Relaxed structures: Cs2HgCl4

In Cs2HgCl4, a fraction x of the Hg atoms was replaced by Zn. Every composition used one cell of 14 atoms with 2 of these sites, and the atoms and the lattice relaxed.

Cs2HgCl4 (P21), relaxed in PBEsol (GPAW):
{"group": "P2_1", "cell": {"a": 7.404, "b": 7.337, "c": 9.707, "beta": 109.78}, "sites": [["Cl", "2a", 0.015, 0.019, 0.7737], ["Cl", "2a", 0.0179, 0.4975, 0.7748], ["Cl", "2a", 0.3837, 0.2533, 0.5588], ["Cl", "2a", 0.4238, 0.2564, 0.1338], ["Cs", "2a", 0.2034, 0.7596, 0.5443], ["Cs", "2a", 0.2886, 0.7589, 0.0787], ["Hg", "2a", 0.217, 0.2573, 0.2872]]}
